Crystal record: In5Ga2Sb7 (F222)

The starting structure is that of InSb (I-4m2), with 2/7 of the In replaced by Ga in one ordered arrangement.

Method
r2SCAN: meta-GGA DFT (our DFT code), gave the structure
PET-MAD-S 1.6: machine-learned potential, relaxed for itself

Computing times, on virtual CPUs of a shared AMD EPYC server
Method | k-points | One run
r2SCAN (our DFT code) | 10×10×10 | 4.9 min on 12 CPUs
r2SCAN (VASP) | 10×10×10 | not given
r2SCAN+SOC (our DFT code) | 10×10×10 | 3.9 min on 16 CPUs
MS1 (VASP) | 10×10×10 | not given
PET-MAD-S 1.6 | n/a | under 1 s on 1 CPU
One run is the wall time to compute the 14-atom cell from scratch, at fixed geometry with those k-points, plus any analysis of its bands, orbitals and charges, which differs between methods.

The density of states is a broadened average over interpolated bands, and can be 20% or more from the value at the Fermi level itself. The k-mesh alone can make changes of about 3% in the density of states, so its trend here is hardly resolved.

Structure
The crystal is orthorhombic (F222). Its primitive cell in fractional coordinates:
a, b, c = 3.194, 4.363, 28.554 Å; α, β, γ = 88.83°, 93.21°, 111.47°
Ga 0.0332 0.5 0.0665
Ga 0.4668 0.5 0.9335
In 0.8968 0.5 0.7935
In 0.3233 0.5 0.6467
In 0.75 0.5 0.5
In 0.1767 0.5 0.3533
In 0.6032 0.5 0.2065
Sb 0.4341 0 0.8682
Sb 0.8598 0 0.7195
Sb 0.2866 0 0.5733
Sb 0.7134 0 0.4267
Sb 0.1402 0 0.2805
Sb 0.5659 0 0.1318
Sb 0 0 0

Stability
At 0 K, PET-MAD-S 1.6 finds it unstable, with imaginary vibration in a supercell of 56 atoms (down to 47i cm⁻¹).

Properties
Formation energy (eV/atom): r2SCAN gives 0.009, PET-MAD-S 1.6 gives −0.004
Bulk modulus (GPa): PET-MAD-S 1.6 gives 53
Density of states within 0.4 eV of E_F (states/eV per atom): r2SCAN gives 0.40